Relaxed structures: LiAl3

The outermost plane of Al on both faces of a (100) film of LiAl3 was replaced by Mg, In or Pb. The film has 20 atoms in its cell. They relaxed, at the in-plane lattice that an earlier step gave it.

A (100) film of LiAl3, about 10 Å thick, relaxed in PBE (GPAW):
20
Lattice="8.0394 0 0 0 4.0356 0 0 0 21.0711" pbc="T T F"
Li 4.02 2.018 6.172
Al 1.86 0 6.505
Al 6.18 0 6.505
Al 0 2.018 6.503
Al 4.02 0 8.352
Al 2.019 2.018 8.482
Al 6.021 2.018 8.482
Li 0 0 8.619
Al 2.095 0 10.536
Al 5.944 0 10.536
Al 0 2.018 10.536
Li 4.02 2.018 10.536
Li 0 0 12.452
Al 2.019 2.018 12.589
Al 6.021 2.018 12.589
Al 4.02 0 12.719
Al 1.86 0 14.566
Al 6.18 0 14.566
Al 0 2.018 14.568
Li 4.02 2.018 14.899

A (100) film of LiAl3, about 10 Å thick, with Mg for the outermost Al, relaxed in PBE (GPAW):
20
Lattice="8.0394 0 0 0 4.0356 0 0 0 21.7056" pbc="T T F"
Mg 2.193 0 6.471
Mg 5.847 0 6.471
Mg 0 2.018 6.557
Li 4.02 2.018 6.962
Li 0 0 8.843
Al 2.008 2.018 8.838
Al 6.032 2.018 8.838
Al 4.02 0 8.875
Al 2.01 0 10.853
Al 6.029 0 10.853
Al 0 2.018 10.853
Li 4.02 2.018 10.853
Al 4.02 0 12.83
Li 0 0 12.863
Al 2.008 2.018 12.868
Al 6.032 2.018 12.868
Li 4.02 2.018 14.744
Mg 0 2.018 15.149
Mg 2.193 0 15.235
Mg 5.847 0 15.235

A (100) film of LiAl3, about 10 Å thick, with In for the outermost Al, relaxed in PBE (GPAW) (doubtful):
20
Lattice="8.0394 0 0 0 4.0356 0 0 0 21.7056" pbc="T T F"
In 2.17 0 6.436
In 5.869 0 6.436
In 0 2.018 6.529
Li 4.02 2.018 6.763
Li 0 0 8.806
Al 4.02 0 8.846
Al 2.047 2.018 8.845
Al 5.993 2.018 8.845
Al 1.997 0 10.853
Al 6.042 0 10.853
Al 0 2.018 10.853
Li 4.02 2.018 10.853
Li 0 0 12.9
Al 4.02 0 12.859
Al 2.047 2.018 12.861
Al 5.993 2.018 12.861
Li 4.02 2.018 14.942
In 0 2.018 15.177
In 2.17 0 15.269
In 5.869 0 15.269

A (100) film of LiAl3, about 10 Å thick, with Pb for the outermost Al, relaxed in PBE (GPAW):
20
Lattice="8.0394 0 0 0 4.0356 0 0 0 21.7056" pbc="T T F"
Pb 2.363 0 6.232
Pb 5.676 0 6.232
Pb 0 2.018 6.459
Li 4.02 2.018 7.126
Li 0 0 8.732
Al 4.02 0 8.938
Al 2 2.018 8.85
Al 6.039 2.018 8.85
Al 1.952 0 10.853
Al 6.088 0 10.853
Al 0 2.018 10.853
Li 4.02 2.018 10.853
Al 4.02 0 12.768
Al 2 2.018 12.855
Al 6.039 2.018 12.855
Li 0 0 12.974
Li 4.02 2.018 14.58
Pb 0 2.018 15.247
Pb 2.363 0 15.474
Pb 5.676 0 15.474
